Crystal record: VNi (P4/nmm)

The starting structure is a calculated one from the Alexandria database (agm002030018).

Method
Structure relaxed by r2SCAN in our DFT code. Also run on that structure: the hybrid HSE06 (our DFT code) and PBEsol+SOC (VASP). Relaxed separately: PBEsol (our DFT code).

Computing times, on virtual CPUs of a shared AMD EPYC server
Method | k-points | One run
r2SCAN (our DFT code) | 12×12×6 | 28 s on 1 CPU
r2SCAN (VASP) | 12×12×6 | not given
PBEsol (our DFT code) | 12×12×6 | 23 s on 1 CPU
PBEsol+SOC (VASP) | 12×12×6 | not given
MVS (VASP) | 12×12×6 | not given
r2SCAN+rVV10 (our DFT code) | 12×12×6 | 18 s on 1 CPU
HSE06 (our DFT code) | 11×11×6 | 70 s on 4 CPUs
One run is the wall time to compute the 4-atom cell from scratch, at fixed geometry with those k-points, plus any analysis of its bands, orbitals and charges, which differs between methods.

The properties listed below are for a state with no moment on Ni. The Fermi velocity is from interpolated bands, which at times puts it 10 to 20% too low. HSE06 tends to make a metal's bands too wide and its moments too large, so a GGA is often nearer to measurement. The density of states is a broadened average over interpolated bands, and can be 20% or more from the value at the Fermi level itself.

Structure
The crystal is tetragonal, P4/nmm (No. 129, origin choice 1), with a = 2.946 Å, c = 5.437 Å. Its sites are V 2c (1/2, 0, 0.145); Ni 2c (0, 1/2, 0.372).

Properties
Property | Method and value
Formation energy (eV/atom) | r2SCAN gives −0.164, PBEsol gives −0.179
Volume per atom (Å³) | r2SCAN gives 11.80, PBEsol gives 11.64
Bulk modulus (GPa) | PBEsol gives 225
Density of states at E_F (states/eV per atom) | r2SCAN gives 0.77, HSE06 gives 0.46, PBEsol gives 0.86, PBEsol+SOC gives 0.88
Shear modulus (GPa) | PBEsol gives 67
Highest phonon at Γ (cm⁻¹) | PBEsol gives 316
Mean Fermi velocity (10⁵ m/s) | r2SCAN gives 3.1, HSE06 gives 4.5, PBEsol gives 2.8

It has no band gap in r2SCAN, and the states at the Fermi level are mainly V d and Ni d. It has none in HSE06 either.

Stability
At 0 K, PBEsol finds no imaginary vibration at the zone centre.